Relaxed structures: Sn3GeSi6

One point defect at a time was put into Sn3GeSi6: Si vacancy (site 6 of 6); Sn vacancy (site 1 of 3). The perfect cell has 30 atoms. Its lattice was held, and the atoms relaxed.

Sn3GeSi6 (Cm), relaxed in r2SCAN (VASP):
{"group": "Cm", "cell": {"a": 13.607, "b": 4.088, "c": 10.049, "beta": 119.37}, "sites": [["Ge", "2a", 0.3945, 0, 0.3426], ["Si", "2a", 0.0848, 0.5, 0.8883], ["Si", "2a", 0.2093, 0, 0.3148], ["Si", "2a", 0.2167, 0, 0.5536], ["Si", "2a", 0.3044, 0.5, 0.6884], ["Si", "2a", 0.3934, 0, 0.1045], ["Si", "2a", 0.4968, 0.5, 0.7564], ["Sn", "2a", 0.0094, 0, 0.5056], ["Sn", "2a", 0.0992, 0.5, 0.1564], ["Sn", "2a", 0.2915, 0.5, 0.9394]]}

Sn3GeSi6 (Cm), relaxed in PBEsol (VASP):
{"group": "Cm", "cell": {"a": 13.576, "b": 4.08, "c": 10.023, "beta": 119.39}, "sites": [["Ge", "2a", 0.3946, 0, 0.3428], ["Si", "2a", 0.0848, 0.5, 0.8884], ["Si", "2a", 0.2092, 0, 0.3147], ["Si", "2a", 0.2168, 0, 0.554], ["Si", "2a", 0.3043, 0.5, 0.6882], ["Si", "2a", 0.3933, 0, 0.1042], ["Si", "2a", 0.497, 0.5, 0.7565], ["Sn", "2a", 0.0097, 0, 0.5059], ["Sn", "2a", 0.0992, 0.5, 0.1564], ["Sn", "2a", 0.2913, 0.5, 0.9389]]}

A neutral Si vacancy (site 6 of 6) in Sn3GeSi6 (Cm), 30-atom cell, relaxed in r2SCAN (VASP):
29
Lattice="6.8037 -6.1315 0.0078 6.8037 6.1315 0.0078 -4.9382 0 8.7518" pbc="T T T"
Sn 9.33 -1.645 0.526
Sn 2.598 0 0.456
Sn 9.33 1.645 0.526
Si 5.223 0 0.863
Si 5.09 -4.106 1.002
Si 5.09 4.106 1.002
Si 5.641 -2.02 2.107
Si 5.641 2.02 2.107
Si -1.13 0 2.162
Si 7.917 -2.008 2.733
Si 1.178 0 2.71
Si 7.917 2.008 2.733
Si 1.68 -2.073 3.865
Si 1.68 2.073 3.865
Si 8.32 0 4.013
Sn 4.257 -1.98 4.327
Sn 4.257 1.98 4.327
Sn 10.977 0 4.387
Ge 5.005 -4.064 5.767
Ge 5.005 4.064 5.767
Si 0.613 -2.046 5.969
Ge 4.628 0 6.029
Si 0.613 2.046 5.969
Si 7.164 0 6.116
Sn 1.597 0 7.25
Sn 1.289 -4.09 7.399
Sn 1.289 4.09 7.399
Si 3.856 -3.917 7.859
Si 3.856 3.917 7.859

A neutral Si vacancy (site 6 of 6) in Sn3GeSi6 (Cm), 30-atom cell, relaxed in PBEsol (VASP):
29
Lattice="6.7879 -6.1196 0.007 6.7879 6.1196 0.007 -4.9276 0 8.7283" pbc="T T T"
Sn 9.268 -1.632 0.448
Sn 9.268 1.632 0.448
Sn 2.58 0 0.467
Si 5.188 0 0.881
Si 5.051 -4.098 0.979
Si 5.051 4.098 0.979
Si 5.613 -2.021 2.112
Si -1.146 0 2.132
Si 5.613 2.021 2.112
Si 7.907 -2.016 2.696
Si 1.162 0 2.7
Si 7.907 2.016 2.696
Si 1.691 -2.057 3.854
Si 1.691 2.057 3.854
Si 8.31 0 3.96
Sn 10.946 0 4.343
Sn 4.267 -1.911 4.354
Sn 4.267 1.911 4.354
Ge 5.001 -4.054 5.746
Ge 5.001 4.054 5.746
Si 0.623 -2.022 5.961
Si 0.623 2.022 5.961
Si 7.165 0 6.053
Ge 4.647 0 6.214
Sn 1.621 0 7.312
Sn 1.291 -4.089 7.366
Sn 1.291 4.089 7.366
Si 3.849 -3.929 7.835
Si 3.849 3.929 7.835

A neutral Sn vacancy (site 1 of 3) in Sn3GeSi6 (Cm), 30-atom cell, spin-polarized, relaxed in r2SCAN (VASP):
29
Lattice="6.8037 -6.1315 0.0078 6.8037 6.1315 0.0078 -4.9382 0 8.7518" pbc="T T T"
Sn 9.363 -2.012 0.52
Sn 2.559 -0.032 0.513
Sn 9.305 2.044 0.564
Si 5.085 -4.088 1.012
Si 5.112 0.008 1.014
Si 5.112 4.08 1.014
Si 5.718 2.044 2.113
Si 5.642 -2.038 2.162
Si -1.161 -0.006 2.154
Si 7.937 -2.031 2.737
Si 1.133 -0.013 2.73
Si 7.956 2.044 2.801
Si 1.578 2.044 3.881
Si 1.668 -2.028 3.954
Si 8.471 -0.016 3.962
Sn 4.259 -1.861 4.381
Sn 4.259 5.949 4.381
Ge 4.972 -4.088 5.747
Ge 4.958 0.459 5.662
Ge 4.958 3.629 5.662
Si 0.514 -2.086 6.016
Si 7.318 0.042 6.023
Si 0.558 2.044 5.986
Sn 1.329 -4.088 7.421
Sn 1.27 -0.005 7.387
Sn 1.27 4.092 7.387
Si 3.848 0.041 7.779
Si 3.848 4.046 7.779
Si 3.868 -4.088 7.861

A neutral Sn vacancy (site 1 of 3) in Sn3GeSi6 (Cm), 30-atom cell, spin-polarized, relaxed in PBEsol (VASP) (doubtful):
29
Lattice="6.7879 -6.1196 0.007 6.7879 6.1196 0.007 -4.9276 0 8.7283" pbc="T T T"
Sn 9.36 -1.986 0.512
Sn 2.573 -0.054 0.505
Sn 9.241 2.04 0.56
Si 5.057 -4.08 0.997
Si 5.12 0.036 1.049
Si 5.12 4.043 1.049
Si -1.156 0.002 2.144
Si 5.632 -2.042 2.151
Si 5.553 2.04 2.314
Si 7.944 -2.033 2.728
Si 1.157 -0.007 2.721
Si 7.877 2.04 2.808
Si 1.694 2.04 3.848
Si 1.662 -2.028 3.948
Si 8.45 -0.012 3.955
Sn 4.257 -1.844 4.371
Sn 4.257 5.924 4.371
Ge 4.917 0.54 5.58
Ge 4.917 3.539 5.58
Ge 4.981 -4.08 5.706
Si 0.607 2.04 5.932
Si 0.482 -2.077 5.999
Si 7.27 0.037 6.006
Sn 1.34 -4.08 7.387
Sn 1.258 0.002 7.383
Sn 1.258 4.078 7.383
Si 3.843 0.041 7.719
Si 3.843 4.039 7.719
Si 3.895 -4.08 7.839
